NaAu2Cu2P4 (P-3m1)

The starting structure is that of NaCu4S4 (P-3m1), with S replaced by P and half of the Cu replaced by Au in one ordered arrangement.

How was it computed?
LDA: plane-wave DFT (VASP), gave the structure
PET-OMat-S: machine-learned potential, relaxed for itself

Computing times, on virtual CPUs of a shared server
Method | k-points | One run
LDA (VASP) | 9×9×3 | 4.6 min on 1 CPU
PET-OMat-S | n/a | under 1 s on 1 CPU
One run is the wall time to compute the 9-atom cell from scratch, at fixed geometry with those k-points, plus any analysis of its bands, orbitals and charges, which differs between methods.

A machine-learned potential finds that this structure, once disturbed, distorts and gains at least 39 meV per atom. The density of states is a broadened average over interpolated bands, and can be 20% or more from the value at the Fermi level itself. The formation energy's elemental references include orthorhombic P.

Where are the atoms?
The crystal is trigonal (P-3m1). Its primitive cell in JSON:
{"lattice_angstrom": [[3.9945, 0.0, 0.0], [-1.9972, 3.4593, 0.0], [0.0, 0.0, 11.9264]], "species": ["Na", "P", "P", "P", "P", "Cu", "Cu", "Au", "Au"], "fractional": [[0.0, 0.0, 0.5], [0.0, 0.0, 0.914], [0.0, 0.0, 0.086], [0.6667, 0.3333, 0.6829], [0.3333, 0.6667, 0.3171], [0.6667, 0.3333, 0.8725], [0.3333, 0.6667, 0.1275], [0.3333, 0.6667, 0.6685], [0.6667, 0.3333, 0.3315]]}

What does the calculation predict?
Method | Formation energy (eV/atom) | Volume per atom (Å³) | Density of states at E_F (states/eV per atom)
LDA | −0.003 | 18.31 | 0.43
PET-OMat-S | −0.034 | 19.52 | n/a

It has no band gap in LDA. With 12×12×4 k-points in place of 9×9×3, LDA gives a density of states at E_F of 0.39 states/eV per atom.

What is known of its stability?
At 0 K, PET-OMat-S finds almost no stiffness against one strain.